Computed properties of Ba2Mg4Cu2ZnCd (P4mm)

This crystal was built from BaMg2AuZn (I4mm) by making a 2 + 2 superlattice of Zn and Cd (001) planes, then replacing Au by Cu.

The geometry is from r2SCAN (our DFT code, 500 eV cutoff) under symmetry constraints. Values from the hybrid HSE06 (our DFT code) and PBEsol (our DFT code) follow a separate relaxation.

Computing times, on virtual CPUs of a shared AMD EPYC server
Method | k-points | One run
r2SCAN (our DFT code) | 7×7×1 | 2.2 min on 2 CPUs
PBEsol (our DFT code) | 7×7×1 | 75 s on 1 CPU
v2-sregTM (VASP) | 7×7×1 | not given
r2SCAN+rVV10 (our DFT code) | 7×7×1 | 72 s on 2 CPUs
HSE06 (our DFT code) | 7×7×1 | 2.9 min on 8 CPUs
HSEsol (our DFT code) | 7×7×1 | 2.4 min on 8 CPUs
One run is the wall time to compute the 20-atom cell from scratch, at fixed geometry with those k-points, plus any analysis of its bands, orbitals and charges, which differs between methods.

HSE06 tends to make a metal's bands too wide and its moments too large, so a GGA is often nearer to measurement. The density of states is a broadened average over interpolated bands, and can be 20% or more from the value at the Fermi level itself.

Property | Method and value
Formation energy (eV/atom) | r2SCAN gives −0.091, HSE06 gives −0.108, PBEsol gives −0.089
Volume per atom (Å³) | r2SCAN gives 25.69, HSE06 gives 26.48, PBEsol gives 24.76
Density of states within 0.4 eV of E_F (states/eV per atom) | r2SCAN gives 0.58, HSE06 gives 0.52, PBEsol gives 0.61
Highest phonon at Γ (cm⁻¹) | PBEsol gives 232

It has no band gap in r2SCAN. It has none in HSE06 or HSEsol either. With 9×9×2 k-points in place of 7×7×1, r2SCAN gives a density of states within 0.4 eV of E_F of 0.64 states/eV per atom.

At 0 K, the machine-learned potential PET-OMat-S finds no imaginary vibration in a supercell of 80 atoms.

data_Ba2Mg4Cu2ZnCd
_symmetry_space_group_name_H-M 'P4mm'
_symmetry_Int_Tables_number 99
_cell_length_a 4.516
_cell_length_b 4.516
_cell_length_c 25.193
_cell_angle_alpha 90
_cell_angle_beta 90
_cell_angle_gamma 90
loop_
_atom_site_label
_atom_site_fract_x
_atom_site_fract_y
_atom_site_fract_z
Mg1 0 0.5 0.1279
Mg2 0 0.5 0.6278
Mg3 0 0.5 0.3846
Mg4 0 0.5 0.8711
Cd1 0.5 0.5 0.0496
Zn1 0.5 0.5 0.5563
Cd2 0 0 0.3066
Zn2 0 0 0.7994
Ba1 0.5 0.5 0.2479
Ba2 0.5 0.5 0.7468
Ba3 0 0 0.5037
Ba4 0 0 0.9911
Cu1 0 0 0.1927
Cu2 0 0 0.6941
Cu3 0.5 0.5 0.4509
Cu4 0.5 0.5 0.9359